Relaxed structures: Zn6S2Se3Te

In Zn6S2Se3Te, every Zn atom was replaced by Cd or Hg. Each began in the structure of Zn6S2Se3Te, and the atoms and the lattice relaxed within its symmetry.

Zn6S2Se3Te (P3m1), relaxed in r2SCAN:
{"group": "P3m1", "cell": {"a": 3.99, "c": 19.666}, "sites": [["S", "1a", 0, 0, 0.2886], ["S", "1c", "2/3", "1/3", 0.7994], ["Se", "1a", 0, 0, 0.9595], ["Se", "1c", "2/3", "1/3", 0.1268], ["Se", "1c", "2/3", "1/3", 0.4488], ["Te", "1a", 0, 0, 0.6251], ["Zn", "1a", 0, 0, 0.1696], ["Zn", "1a", 0, 0, 0.4912], ["Zn", "1a", 0, 0, 0.8343], ["Zn", "1c", "2/3", "1/3", 0.0019], ["Zn", "1c", "2/3", "1/3", 0.3235], ["Zn", "1c", "2/3", "1/3", 0.6813]]}

Zn6S2Se3Te (P3m1), relaxed in r2SCAN+rVV10:
{"group": "P3m1", "cell": {"a": 3.971, "c": 19.589}, "sites": [["S", "1a", 0, 0, 0.2886], ["S", "1c", "2/3", "1/3", 0.7995], ["Se", "1a", 0, 0, 0.9595], ["Se", "1c", "2/3", "1/3", 0.1267], ["Se", "1c", "2/3", "1/3", 0.4487], ["Te", "1a", 0, 0, 0.625], ["Zn", "1a", 0, 0, 0.1696], ["Zn", "1a", 0, 0, 0.4913], ["Zn", "1a", 0, 0, 0.8342], ["Zn", "1c", "2/3", "1/3", 0.0019], ["Zn", "1c", "2/3", "1/3", 0.3235], ["Zn", "1c", "2/3", "1/3", 0.6814]]}

Cd6S2Se3Te (P3m1), relaxed in r2SCAN:
{"group": "P3m1", "cell": {"a": 4.328, "c": 21.195}, "sites": [["Cd", "1a", 0, 0, 0.1691], ["Cd", "1a", 0, 0, 0.491], ["Cd", "1a", 0, 0, 0.8342], ["Cd", "1c", "2/3", "1/3", 0.0016], ["Cd", "1c", "2/3", "1/3", 0.3231], ["Cd", "1c", "2/3", "1/3", 0.6806], ["S", "1a", 0, 0, 0.2894], ["S", "1c", "2/3", "1/3", 0.8004], ["Se", "1a", 0, 0, 0.9599], ["Se", "1c", "2/3", "1/3", 0.1272], ["Se", "1c", "2/3", "1/3", 0.4489], ["Te", "1a", 0, 0, 0.6246]]}

Cd6S2Se3Te (P3m1), relaxed in PBEsol:
{"group": "P3m1", "cell": {"a": 4.284, "c": 21.057}, "sites": [["Cd", "1a", 0, 0, 0.1694], ["Cd", "1a", 0, 0, 0.4907], ["Cd", "1a", 0, 0, 0.8343], ["Cd", "1c", "2/3", "1/3", 0.0019], ["Cd", "1c", "2/3", "1/3", 0.3229], ["Cd", "1c", "2/3", "1/3", 0.6812], ["S", "1a", 0, 0, 0.2895], ["S", "1c", "2/3", "1/3", 0.8003], ["Se", "1a", 0, 0, 0.9597], ["Se", "1c", "2/3", "1/3", 0.1271], ["Se", "1c", "2/3", "1/3", 0.4487], ["Te", "1a", 0, 0, 0.6242]]}

Cd6S2Se3Te (P3m1), relaxed in r2SCAN+rVV10:
{"group": "P3m1", "cell": {"a": 4.304, "c": 21.091}, "sites": [["Cd", "1a", 0, 0, 0.1691], ["Cd", "1a", 0, 0, 0.491], ["Cd", "1a", 0, 0, 0.8341], ["Cd", "1c", "2/3", "1/3", 0.0017], ["Cd", "1c", "2/3", "1/3", 0.323], ["Cd", "1c", "2/3", "1/3", 0.6808], ["S", "1a", 0, 0, 0.2895], ["S", "1c", "2/3", "1/3", 0.8006], ["Se", "1a", 0, 0, 0.9598], ["Se", "1c", "2/3", "1/3", 0.1271], ["Se", "1c", "2/3", "1/3", 0.4488], ["Te", "1a", 0, 0, 0.6244]]}

Hg6S2Se3Te (P3m1), relaxed in r2SCAN:
{"group": "P3m1", "cell": {"a": 4.354, "c": 21.429}, "sites": [["Hg", "1a", 0, 0, 0.1693], ["Hg", "1a", 0, 0, 0.492], ["Hg", "1a", 0, 0, 0.8341], ["Hg", "1c", "2/3", "1/3", 0.0018], ["Hg", "1c", "2/3", "1/3", 0.3234], ["Hg", "1c", "2/3", "1/3", 0.6805], ["S", "1a", 0, 0, 0.2895], ["S", "1c", "2/3", "1/3", 0.7994], ["Se", "1a", 0, 0, 0.9593], ["Se", "1c", "2/3", "1/3", 0.1268], ["Se", "1c", "2/3", "1/3", 0.4492], ["Te", "1a", 0, 0, 0.6245]]}

Hg6S2Se3Te (P3m1), relaxed in PBEsol:
{"group": "P3m1", "cell": {"a": 4.315, "c": 21.245}, "sites": [["Hg", "1a", 0, 0, 0.1694], ["Hg", "1a", 0, 0, 0.4921], ["Hg", "1a", 0, 0, 0.8338], ["Hg", "1c", "2/3", "1/3", 0.0018], ["Hg", "1c", "2/3", "1/3", 0.3233], ["Hg", "1c", "2/3", "1/3", 0.6807], ["S", "1a", 0, 0, 0.2897], ["S", "1c", "2/3", "1/3", 0.7994], ["Se", "1a", 0, 0, 0.9592], ["Se", "1c", "2/3", "1/3", 0.1268], ["Se", "1c", "2/3", "1/3", 0.4493], ["Te", "1a", 0, 0, 0.6245]]}

Hg6S2Se3Te (P3m1), relaxed in r2SCAN+rVV10:
{"group": "P3m1", "cell": {"a": 4.324, "c": 21.31}, "sites": [["Hg", "1a", 0, 0, 0.1694], ["Hg", "1a", 0, 0, 0.4921], ["Hg", "1a", 0, 0, 0.834], ["Hg", "1c", "2/3", "1/3", 0.0019], ["Hg", "1c", "2/3", "1/3", 0.3232], ["Hg", "1c", "2/3", "1/3", 0.6809], ["S", "1a", 0, 0, 0.2896], ["S", "1c", "2/3", "1/3", 0.7996], ["Se", "1a", 0, 0, 0.9593], ["Se", "1c", "2/3", "1/3", 0.1267], ["Se", "1c", "2/3", "1/3", 0.449], ["Te", "1a", 0, 0, 0.6243]]}
